Crystal record: CaCu2Sb2O4Se2 (I4/mmm)

The starting structure is a calculated one from the Alexandria database (agm002228942).

r2SCAN+rVV10: meta-GGA DFT (VASP), gave the structure
rev-vdW-DF2: plane-wave DFT (VASP), relaxed for itself

Computing times, on virtual CPUs of a shared AMD EPYC server
Method | k-points | One run
r2SCAN+rVV10 (VASP) | 8×8×8 | not given
rev-vdW-DF2 (VASP) | 8×8×8 | not given
TASK (VASP) | 8×8×8 | not given
HSE06 (VASP) | 5×5×5 | not given
PBEsol+DMFT (w2dynamics) | 10×10×10 | 16 min on 8 CPUs
One run is the wall time to compute the 11-atom cell from scratch, at fixed geometry with those k-points, plus any analysis of its bands, orbitals and charges, which differs between methods. DMFT's k-points and times are for primitive cells, which can have fewer atoms, and one run covers its bands and all the iterations of its loop.

The density of states is a broadened average over interpolated bands, and can be 20% or more from the value at the Fermi level itself.

The crystal is tetragonal (I4/mmm). Its primitive cell in POSCAR format:
CaCu2Sb2O4Se2
1.0
0 -3.7328 0
-3.7328 0 0
1.8664 -1.8664 -12.8107
O Ca Cu Se Sb
4 1 2 2 2
Direct
0.5588 0.9412 0.8823
0.4412 0.0588 0.1177
0.0588 0.4412 0.8823
0.9412 0.5588 0.1177
0 0 0
0.75 0.75 0.5
0.25 0.25 0.5
0.1901 0.8099 0.6199
0.8099 0.1901 0.3801
0.4054 0.5946 0.1892
0.5946 0.4054 0.8108

Method | Formation energy (eV/atom) | Volume per atom (Å³) | Density of states within 0.4 eV of E_F (states/eV per atom)
r2SCAN+rVV10 | −1.376 | 16.23 | 0.33
rev-vdW-DF2 | −1.317 | 16.46 | 0.39

It has no band gap in r2SCAN+rVV10, and the states at the Fermi level are mainly Cu d and Se p. Dynamical mean-field theory (PBEsol+DMFT in w2dynamics; U = 9.4 eV and J = 0.98 eV on Cu d; a static U of 8 eV on O p and 2 eV on Sb p and 3 eV on Se p) describes the paramagnet at 600 K. Such results depend on U and J, and some true Mott insulators stay metals. The paramagnet is a Fermi liquid. It has a mass enhancement of 1.0 and no large unscreened d moment.